Relaxed structures: Ti4CrGa3

In Ti4CrGa3, one Ti atom in 16 was replaced by V or Ta. All runs used one cell of 32 atoms, in which the atoms and the lattice relaxed.

Ti4CrGa3 (I4/mmm), relaxed in r2SCAN+SOC:
{"group": "I4/mmm", "cell": {"a": 4.339, "c": 12.757}, "sites": [["Cr", "2a", 0, 0, 0], ["Ga", "2b", 0, 0, 0.5], ["Ga", "4e", 0, 0, 0.243], ["Ti", "8g", 0, 0.5, 0.1203]]}

Ti4CrGa3 (I4/mmm), relaxed in HSE06:
{"group": "I4/mmm", "cell": {"a": 4.324, "c": 12.788}, "sites": [["Cr", "2a", 0, 0, 0], ["Ga", "2b", 0, 0, 0.5], ["Ga", "4e", 0, 0, 0.243], ["Ti", "8g", 0, 0.5, 0.1197]]}

V substituting for Ti in Ti4CrGa3 (I4/mmm), 1 in 16, relaxed in r2SCAN:
32
Lattice="4.2075 4.2009 0 4.2075 -4.2009 0 0 -4.2009 -13.4946" pbc="T T T"
Ti 4.207 -6.301 -11.884
Ti 2.104 -4.201 -11.893
Ti 6.311 -4.201 -11.873
Ti 4.207 -2.1 -11.884
Ga 4.2 -4.201 -10.174
Ga 4.215 0 -10.174
Ga 2.104 -2.11 -10.061
Ga 6.311 -2.091 -10.061
Ti 4.207 -6.301 -8.353
Ti 6.311 -4.201 -8.357
Ti 4.207 -2.1 -8.353
Ti 2.104 -4.201 -8.337
Ga 4.226 -4.201 -6.723
Cr 2.104 -2.076 -6.706
Cr 6.311 -2.125 -6.706
Ga 4.189 0 -6.723
V 2.104 0 -5.154
Ti 4.207 -2.1 -5.116
Ti 6.311 0 -5.114
Ti 4.207 2.1 -5.116
Ga 6.311 -2.159 -3.459
Ga 2.104 -2.042 -3.459
Ga 4.261 -4.201 -3.338
Ga 4.154 0 -3.338
Ti 6.311 0 -1.67
Ti 4.207 -2.1 -1.629
Ti 2.104 0 -1.6
Ti 4.207 2.1 -1.629
Ga 6.311 -2.079 -0.011
Cr 4.212 0 -0.009
Cr 8.41 0 -0.009
Ga 6.311 2.079 -0.011

V substituting for Ti in Ti4CrGa3 (I4/mmm), 1 in 16, relaxed in PBEsol:
32
Lattice="4.1131 4.1068 0 4.1131 -4.1068 0 0 -4.1068 -13.8177" pbc="T T T"
Ti 4.113 -6.16 -12.177
Ti 2.057 -4.107 -12.184
Ti 6.17 -4.107 -12.165
Ti 4.113 -2.053 -12.177
Ga 4.106 -4.107 -10.397
Ga 4.12 0 -10.397
Ga 2.057 -2.062 -10.321
Ga 6.17 -2.045 -10.321
Ti 4.113 -6.16 -8.543
Ti 2.057 -4.107 -8.527
Ti 6.17 -4.107 -8.547
Ti 4.113 -2.053 -8.543
Ga 4.13 -4.107 -6.885
Cr 6.17 -2.077 -6.862
Cr 2.057 -2.03 -6.862
Ga 4.096 0 -6.885
V 2.057 0 -5.291
Ti 4.113 -2.053 -5.248
Ti 6.17 0 -5.246
Ti 4.113 2.053 -5.248
Ga 6.17 -2.103 -3.522
Ga 2.057 -2.004 -3.522
Ga 4.16 -4.107 -3.437
Ga 4.067 0 -3.437
Ti 4.113 -2.053 -1.66
Ti 6.17 0 -1.696
Ti 4.113 2.053 -1.66
Ti 2.057 0 -1.637
Cr 4.11 -4.107 -0.012
Ga 6.17 -2.036 -0.011
Cr 4.117 0 -0.012
Ga 6.17 2.036 -0.011

V substituting for Ti in Ti4CrGa3 (I4/mmm), 1 in 16, relaxed in r2SCAN+SOC:
32
Lattice="4.2173 4.2101 0 4.2173 -4.2101 0 0 -4.2101 -13.4339" pbc="T T T"
Ti 4.217 -6.315 -11.83
Ti 2.109 -4.21 -11.839
Ti 6.326 -4.21 -11.818
Ti 4.217 -2.105 -11.83
Ga 4.209 -4.21 -10.13
Ga 4.225 0 -10.13
Ga 2.109 -2.114 -10.013
Ga 6.326 -2.096 -10.013
Ti 4.217 -6.315 -8.316
Ti 2.109 -4.21 -8.299
Ti 6.326 -4.21 -8.319
Ti 4.217 -2.105 -8.316
Ga 4.236 -4.21 -6.693
Cr 2.109 -2.08 -6.677
Cr 6.326 -2.13 -6.677
Ga 4.198 0 -6.693
Ti 4.217 -2.105 -5.093
V 2.109 0 -5.132
Ti 6.326 0 -5.091
Ti 4.217 2.105 -5.093
Ga 6.326 -2.164 -3.446
Ga 2.109 -2.046 -3.446
Ga 4.271 -4.21 -3.321
Ga 4.163 0 -3.321
Ti 6.326 0 -1.665
Ti 4.217 -2.105 -1.622
Ti 2.109 0 -1.591
Ti 4.217 2.105 -1.622
Ga 6.326 -2.082 -0.01
Cr 4.223 0 -0.009
Cr 8.429 0 -0.009
Ga 6.326 2.082 -0.01

V substituting for Ti in Ti4CrGa3 (I4/mmm), 1 in 16, relaxed in HSE06:
32
Lattice="4.3035 4.3025 0 4.3035 -4.3025 0 0 -4.3025 -12.8334" pbc="T T T"
Cr 4.305 -4.303 -12.823
Cr 4.302 0 -12.823
Ti 4.304 -6.454 -11.291
Ti 2.152 -4.303 -11.282
Ti 6.455 -4.303 -11.307
Ti 4.304 -2.151 -11.291
Ga 4.32 -4.303 -9.704
Ga 4.287 0 -9.704
Ga 6.455 -2.166 -9.527
Ga 2.152 -2.137 -9.527
Ti 2.152 -4.303 -7.956
Ti 4.304 -6.454 -7.947
Ti 6.455 -4.303 -7.9
Ti 4.304 -2.151 -7.947
Ga 4.305 -4.303 -6.403
Cr 2.152 -2.179 -6.442
Cr 6.455 -2.124 -6.442
Ga 4.302 0 -6.403
Ti 4.304 -2.151 -4.879
V 2.152 0 -4.884
Ti 6.455 0 -4.886
Ti 4.304 2.151 -4.879
Ga 6.455 -2.178 -3.31
Ga 2.152 -2.125 -3.31
Ga 4.326 -4.303 -3.143
Ga 4.281 0 -3.143
Ti 2.152 0 -1.556
Ti 6.455 0 -1.554
Ti 4.304 -2.151 -1.535
Ti 4.304 2.151 -1.535
Ga 2.152 -2.144 0
Ga 2.152 2.144 0

Ta substituting for Ti in Ti4CrGa3 (I4/mmm), 1 in 16, relaxed in r2SCAN:
32
Lattice="4.1982 4.1914 0 4.1982 -4.1914 0 0 -4.1914 -13.697" pbc="T T T"
Ga 2.099 -6.276 -13.686
Cr 4.197 -4.191 -13.682
Ga 2.099 -2.107 -13.686
Cr 4.199 0 -13.682
Ti 4.198 -6.287 -12.06
Ti 6.297 -4.191 -12.066
Ti 4.198 -2.096 -12.06
Ti 2.099 -4.191 -12.049
Ga 4.21 -4.191 -10.343
Ga 4.186 0 -10.343
Ga 2.099 -2.085 -10.229
Ga 6.297 -2.106 -10.229
Ti 4.198 -6.287 -8.516
Ti 2.099 -4.191 -8.523
Ti 6.297 -4.191 -8.486
Ti 4.198 -2.096 -8.516
Ga 4.172 -4.191 -6.874
Cr 2.099 -2.101 -6.876
Cr 6.297 -2.091 -6.876
Ga 4.225 0 -6.874
Ti 4.198 -2.096 -5.204
Ta 2.099 0 -5.191
Ti 6.297 0 -5.22
Ti 4.198 2.096 -5.204
Ga 2.099 -2.122 -3.446
Ga 6.297 -2.07 -3.446
Ga 4.179 -4.191 -3.348
Ga 4.217 0 -3.348
Ti 4.198 -2.096 -1.614
Ti 2.099 0 -1.642
Ti 6.297 0 -1.611
Ti 4.198 2.096 -1.614

Ta substituting for Ti in Ti4CrGa3 (I4/mmm), 1 in 16, relaxed in PBEsol:
32
Lattice="4.1119 4.1 0 4.1119 -4.1 0 0 -4.1 -13.9916" pbc="T T T"
Ga 2.056 -6.139 -13.979
Cr 4.112 -4.1 -13.972
Ga 2.056 -2.061 -13.979
Cr 4.112 0 -13.972
Ti 4.112 -6.15 -12.324
Ti 2.056 -4.1 -12.311
Ti 6.168 -4.1 -12.329
Ti 4.112 -2.05 -12.324
Ga 4.123 -4.1 -10.544
Ga 6.168 -2.059 -10.465
Ga 2.056 -2.041 -10.465
Ga 4.101 0 -10.544
Ti 4.112 -6.15 -8.69
Ti 2.056 -4.1 -8.696
Ti 6.168 -4.1 -8.66
Ti 4.112 -2.05 -8.69
Ga 4.086 -4.1 -7.023
Cr 2.056 -2.055 -7.031
Cr 6.168 -2.045 -7.031
Ga 4.138 0 -7.023
Ti 4.112 -2.05 -5.331
Ta 2.056 0 -5.318
Ti 6.168 0 -5.345
Ti 4.112 2.05 -5.331
Ga 2.056 -2.075 -3.506
Ga 6.168 -2.025 -3.506
Ga 4.092 -4.1 -3.441
Ga 4.132 0 -3.441
Ti 2.056 0 -1.668
Ti 4.112 -2.05 -1.638
Ti 6.168 0 -1.634
Ti 4.112 2.05 -1.638

Ta substituting for Ti in Ti4CrGa3 (I4/mmm), 1 in 16, relaxed in r2SCAN+SOC:
32
Lattice="4.2024 4.1956 0 4.2024 -4.1956 0 0 -4.1956 -13.6687" pbc="T T T"
Ga 2.101 -6.282 -13.657
Cr 4.202 -4.196 -13.654
Ga 2.101 -2.109 -13.657
Cr 4.203 0 -13.654
Ti 4.202 -6.293 -12.034
Ti 2.101 -4.196 -12.023
Ti 6.304 -4.196 -12.041
Ti 4.202 -2.098 -12.034
Ga 4.215 -4.196 -10.321
Ga 4.19 0 -10.321
Ga 2.101 -2.087 -10.207
Ga 6.304 -2.109 -10.207
Ti 4.202 -6.293 -8.498
Ti 2.101 -4.196 -8.507
Ti 6.304 -4.196 -8.467
Ti 4.202 -2.098 -8.498
Ga 4.176 -4.196 -6.86
Cr 2.101 -2.103 -6.863
Cr 6.304 -2.092 -6.863
Ga 4.229 0 -6.86
Ti 4.202 -2.098 -5.194
Ta 2.101 0 -5.181
Ti 6.304 0 -5.209
Ti 4.202 2.098 -5.194
Ga 2.101 -2.123 -3.441
Ga 6.304 -2.072 -3.441
Ga 4.184 -4.196 -3.341
Ga 4.221 0 -3.341
Ti 4.202 -2.098 -1.611
Ti 2.101 0 -1.639
Ti 6.304 0 -1.607
Ti 4.202 2.098 -1.611

Ta substituting for Ti in Ti4CrGa3 (I4/mmm), 1 in 16, relaxed in HSE06:
32
Lattice="4.2316 4.2263 0 4.2316 -4.2263 0 0 -4.2263 -13.437" pbc="T T T"
Ga 2.116 -6.327 -13.424
Cr 4.231 -4.226 -13.415
Ga 2.116 -2.126 -13.424
Cr 4.232 0 -13.415
Ti 4.232 -6.339 -11.834
Ti 2.116 -4.226 -11.824
Ti 6.347 -4.226 -11.843
Ti 4.232 -2.113 -11.834
Ga 4.245 -4.226 -10.164
Ga 4.219 0 -10.164
Ga 2.116 -2.101 -10.024
Ga 6.347 -2.125 -10.024
Ti 4.232 -6.339 -8.358
Ti 2.116 -4.226 -8.367
Ti 4.232 -2.113 -8.358
Ti 6.347 -4.226 -8.323
Cr 2.116 -2.123 -6.752
Cr 6.347 -2.103 -6.752
Ga 4.205 -4.226 -6.748
Ga 4.258 0 -6.748
Ti 4.232 -2.113 -5.106
Ta 2.116 0 -5.087
Ti 6.347 0 -5.128
Ti 4.232 2.113 -5.106
Ga 2.116 -2.146 -3.387
Ga 6.347 -2.081 -3.387
Ga 4.211 -4.226 -3.268
Ga 4.252 0 -3.268
Ti 4.232 -2.113 -1.576
Ti 2.116 0 -1.608
Ti 6.347 0 -1.572
Ti 4.232 2.113 -1.576
